Relaxed structures: Zn2PBr

In Zn2PBr, one Br atom in 8 was replaced by S or Se. All runs used one cell of 32 atoms, in which the atoms and the lattice relaxed.

Zn2PBr (P-4m2), relaxed in r2SCAN:
{"group": "P-4m2", "cell": {"a": 4.053, "c": 5.655}, "sites": [["Br", "1c", 0.5, 0.5, 0.5], ["P", "1a", 0, 0, 0], ["Zn", "2g", 0, 0.5, 0.1878]]}

Zn2PBr (P-4m2), relaxed in r2SCAN+D4:
{"group": "P-4m2", "cell": {"a": 4.04, "c": 5.617}, "sites": [["Br", "1c", 0.5, 0.5, 0.5], ["P", "1a", 0, 0, 0], ["Zn", "2g", 0, 0.5, 0.1888]]}

S substituting for Br in Zn2PBr (P-4m2), 1 in 8, relaxed in r2SCAN:
{"group": "I-42m", "cell": {"a": 11.293, "c": 11.392}, "sites": [["Br", "2b", 0, 0, 0.5], ["Br", "4c", 0, 0.5, 0], ["Br", "8i", 0.2493, 0.2493, 0.5002], ["P", "16j", 0.0026, 0.2467, 0.7536], ["S", "2a", 0, 0, 0], ["Zn", "8i", 0.1099, 0.1099, 0.8632], ["Zn", "8i", 0.1257, 0.1257, 0.3454], ["Zn", "16j", 0.1269, 0.373, 0.6564]]}

S substituting for Br in Zn2PBr (P-4m2), 1 in 8, relaxed in PBEsol:
{"group": "I-42m", "cell": {"a": 11.236, "c": 11.268}, "sites": [["Br", "2b", 0, 0, 0.5], ["Br", "4c", 0, 0.5, 0], ["Br", "8i", 0.25, 0.25, 0.9998], ["P", "16j", 0.003, 0.2467, 0.7532], ["S", "2a", 0, 0, 0], ["Zn", "8i", 0.1104, 0.1104, 0.8639], ["Zn", "8i", 0.1257, 0.1257, 0.3463], ["Zn", "16j", 0.1264, 0.3731, 0.1551]]}

S substituting for Br in Zn2PBr (P-4m2), 1 in 8, relaxed in r2SCAN+D4:
{"group": "I-42m", "cell": {"a": 11.252, "c": 11.328}, "sites": [["Br", "2b", 0, 0, 0.5], ["Br", "4c", 0, 0.5, 0], ["Br", "8i", 0.2495, 0.2495, 0.5], ["P", "16j", 0.0027, 0.2468, 0.7534], ["S", "2a", 0, 0, 0], ["Zn", "8i", 0.1101, 0.1101, 0.8633], ["Zn", "8i", 0.1258, 0.1258, 0.3458], ["Zn", "16j", 0.1268, 0.3731, 0.1558]]}

Se substituting for Br in Zn2PBr (P-4m2), 1 in 8, relaxed in r2SCAN:
{"group": "I-42m", "cell": {"a": 11.313, "c": 11.467}, "sites": [["Br", "2b", 0, 0, 0.5], ["Br", "4c", 0, 0.5, 0], ["Br", "8i", 0.2491, 0.2491, 0.5004], ["P", "16j", 0.0024, 0.2481, 0.7511], ["Se", "2a", 0, 0, 0], ["Zn", "8i", 0.1141, 0.1141, 0.8577], ["Zn", "8i", 0.1257, 0.1257, 0.3457], ["Zn", "16j", 0.1255, 0.3731, 0.1554]]}

Se substituting for Br in Zn2PBr (P-4m2), 1 in 8, relaxed in PBEsol:
{"group": "I-42m", "cell": {"a": 11.256, "c": 11.34}, "sites": [["Br", "2b", 0, 0, 0.5], ["Br", "4c", 0, 0.5, 0], ["Br", "8i", 0.2497, 0.2497, 0.5001], ["P", "16j", 0.0028, 0.2482, 0.7507], ["Se", "2a", 0, 0, 0], ["Zn", "8i", 0.1148, 0.1148, 0.8583], ["Zn", "8i", 0.1257, 0.1257, 0.3467], ["Zn", "16j", 0.125, 0.3731, 0.1541]]}

Se substituting for Br in Zn2PBr (P-4m2), 1 in 8, relaxed in r2SCAN+D4:
{"group": "I-42m", "cell": {"a": 11.272, "c": 11.404}, "sites": [["Br", "2b", 0, 0, 0.5], ["Br", "4c", 0, 0.5, 0], ["Br", "8i", 0.2493, 0.2493, 0.5003], ["P", "16j", 0.0026, 0.2483, 0.7509], ["Se", "2a", 0, 0, 0], ["Zn", "8i", 0.1144, 0.1144, 0.8578], ["Zn", "8i", 0.1258, 0.1258, 0.346], ["Zn", "16j", 0.1253, 0.373, 0.1548]]}
